YInGa2N4 (R3m)

This crystal was modelled from YScGa2N4 (R3m; itself made from ScN by substitution) by replacing Sc by In.

How was it computed?
We optimised the atoms and lattice with plane-wave PBEsol in VASP, keeping the symmetry. We then ran all-electron LDA (FLEUR) on the result. For comparison we relaxed it with the machine-learned potential PET-MAD-S 1.6.

Computing times, on virtual CPUs of a shared server
Method | k-points | One run
PBEsol (VASP) | 9×9×9 | not given
LDA (FLEUR) | 9×9×9 | 6.8 min on 4 CPUs
PET-MAD-S 1.6 | n/a | under 1 s on 1 CPU
One run is the wall time to compute the 8-atom cell from scratch, at fixed geometry with those k-points, plus any analysis of its bands, orbitals and charges, which differs between methods.

A machine-learned potential finds that this structure, once disturbed, distorts and gains at least 74 meV per atom.

Where are the atoms?
data_YInGa2N4
_symmetry_space_group_name_H-M 'R3m'
_symmetry_Int_Tables_number 160
_cell_length_a 3.21
_cell_length_b 3.21
_cell_length_c 30.791
_cell_angle_alpha 90
_cell_angle_beta 90
_cell_angle_gamma 120
loop_
_atom_site_label
_atom_site_fract_x
_atom_site_fract_y
_atom_site_fract_z
N1 0 0 0.632
N2 0 0 0.8742
N3 0 0 0.1181
N4 0 0 0.3749
In1 0 0 0.497
Ga1 0 0 0.0032
Ga2 0 0 0.7474
Y1 0 0 0.2533

What does the calculation predict?
Property | Method and value
Band gap (eV) | PBEsol gives 0.93, LDA gives 0.83
Formation energy (eV/atom) | PBEsol gives −0.426, PET-MAD-S 1.6 gives −0.486
Volume per atom (Å³) | PBEsol gives 11.45, PET-MAD-S 1.6 gives 11.43
Harmonic-mean electron mass (m_e) | PBEsol gives 0.259

In PBEsol the gap is indirect; the valence edge is mainly N p; the conduction edge is mainly Ga s and Y d.

What is known of its stability?
At 0 K, PET-MAD-S 1.6 finds it unstable, with imaginary vibration at the zone centre (down to 142i cm⁻¹).